Relaxed structures: LaSbO4

In LaSbO4, one O atom in 16 (4-fold site) was replaced by N, F or P. All runs used one cell of 24 atoms, in which the atoms and the lattice relaxed.

LaSbO4 (C2/c), relaxed in PBEsol:
{"group": "C2/c", "cell": {"a": 7.177, "b": 11.288, "c": 5.109, "beta": 126.82}, "sites": [["La", "4e", 0, 0.143, 0.75], ["O", "8f", 0.1515, 0.2939, 0.163], ["O", "8f", 0.2177, 0.4672, 0.7161], ["Sb", "4e", 0, 0.412, 0.25]]}

N substituting for O (4-fold site) in LaSbO4 (C2/c), 1 in 16, spin-polarized, relaxed in PBEsol:
24
Lattice="0.523 -5.6263 4.1151 0.5501 5.6272 4.1126 -7.2076 -0.0172 0.0134" pbc="T T T"
N -2.706 -0.354 0.882
Sb -4.393 0.929 1.022
O -6.076 -0.39 1.2
O -4.528 -2.304 2.728
O -0.926 3.298 2.683
O -4.288 0.37 2.984
La -2.283 -1.625 3.13
Sb -5.898 -0.989 3.119
La -5.895 4.017 3.101
O -0.363 0.38 3.254
O -3.651 3.279 3.426
O -0.041 -2.316 3.457
O -2.449 -3.406 4.757
O -6.074 2.324 4.805
O -5.776 -0.386 5.034
La -0.175 -4.022 5.15
Sb -0.213 1.007 5.157
La -3.839 1.601 5.164
O -1.91 -0.367 5.291
O -5.157 -3.302 5.494
O -1.583 2.332 5.512
O -0.073 0.383 7.054
Sb -1.772 -1.013 7.176
O -3.544 0.36 7.314

N substituting for O (4-fold site) in LaSbO4 (C2/c), 1 in 16, spin-polarized, relaxed in r2SCAN:
24
Lattice="0.5512 -5.6664 4.1336 0.5687 5.6662 4.1311 -7.2256 -0.0111 -0.0251" pbc="T T T"
N -2.724 -0.39 0.861
Sb -4.395 0.944 1.003
O -6.065 -0.387 1.183
O -4.529 -2.285 2.708
O -0.929 3.34 2.688
O -4.299 0.392 2.953
La -2.265 -1.66 3.146
Sb -5.892 -0.974 3.096
La -5.901 4.043 3.086
O -0.328 0.389 3.277
O -3.643 3.331 3.417
O -0.002 -2.311 3.467
O -2.432 -3.438 4.778
O -6.077 2.323 4.796
O -5.778 -0.386 5.009
La -0.143 -4.041 5.172
Sb -0.189 1 5.175
La -3.822 1.624 5.161
O -1.875 -0.382 5.308
O -5.134 -3.338 5.483
O -1.552 2.318 5.519
O -0.07 0.387 7.07
Sb -1.742 -1.015 7.18
O -3.484 0.38 7.34

F substituting for O (4-fold site) in LaSbO4 (C2/c), 1 in 16, spin-polarized, relaxed in PBEsol:
24
Lattice="0.5515 -5.7021 4.0312 0.4578 5.7433 4.1007 -7.2994 0.0593 0.0814" pbc="T T T"
F -2.093 -0.461 1.107
Sb -4.649 1.186 1.067
O -6.244 -0.25 1.284
O -1.008 3.331 2.638
O -4.633 -2.276 2.712
O -4.235 0.401 2.819
La -2.356 -1.621 3.137
Sb -6 -0.96 3.145
La -6.098 4.23 3.178
O -0.383 0.395 3.267
O -0.096 -2.312 3.408
O -3.861 3.363 3.428
O -2.538 -3.46 4.729
O -6.232 2.459 4.817
O -5.713 -0.284 4.972
La -0.258 -4.085 5.059
Sb -0.324 1.116 5.1
La -3.993 1.674 5.149
O -2.064 -0.309 5.208
O -5.362 -3.165 5.483
O -1.725 2.386 5.484
O -0.018 0.437 6.915
Sb -1.856 -1.078 7.059
O -3.743 0.488 7.395

P substituting for O (4-fold site) in LaSbO4 (C2/c), 1 in 16, spin-polarized, relaxed in PBEsol:
24
Lattice="0.4545 -5.6412 4.2885 0.6586 5.643 4.2646 -7.1873 -0.1291 -0.0233" pbc="T T T"
P -2.255 -0.814 1.014
Sb -4.297 0.754 1.136
O -6.032 -0.469 1.253
O -4.65 -2.415 2.826
O -4.304 0.262 3.143
La -5.854 3.958 3.149
Sb -5.97 -1.03 3.219
O -0.315 0.496 3.423
O -3.621 3.202 3.429
O -0.147 -2.243 3.595
La -2.498 -1.847 3.619
O -6.026 2.316 4.913
O -2.391 -3.592 5.068
O -5.744 -0.476 5.175
La -0.037 -3.989 5.252
Sb -0.146 1.074 5.334
La -3.807 1.61 5.308
O -2.01 -0.341 5.46
O -5.054 -3.393 5.699
O -1.574 2.378 5.681
O -0.383 -2.309 6.804
O -0.064 0.464 7.209
Sb -1.824 -1.081 7.285
O -3.433 0.316 7.65

P substituting for O (4-fold site) in LaSbO4 (C2/c), 1 in 16, spin-polarized, relaxed in r2SCAN:
24
Lattice="0.2954 -5.7811 4.2266 0.7955 5.7997 4.1861 -7.3774 -0.3175 0.0203" pbc="T T T"
P -2.283 -0.693 0.88
Sb -4.438 0.701 1.156
O -6.218 -0.572 1.287
O -4.853 -2.579 2.791
O -4.428 0.117 3.08
La -5.985 3.963 3.146
Sb -6.182 -1.212 3.184
O -0.276 0.568 3.447
O -0.216 -2.176 3.513
La -2.66 -2.015 3.471
O -3.703 3.105 3.459
O -6.083 2.259 4.874
O -2.646 -3.838 4.967
La -0.153 -4.031 5.144
O -5.865 -0.655 5.087
Sb 0.068 1.199 5.287
La -3.841 1.439 5.283
O -2.489 -0.685 5.428
O -5.354 -3.617 5.657
O -1.559 2.154 5.658
O -0.541 -2.302 6.695
O 0.364 0.667 7.115
Sb -2.152 -1.342 7.191
O -3.651 0.178 7.623
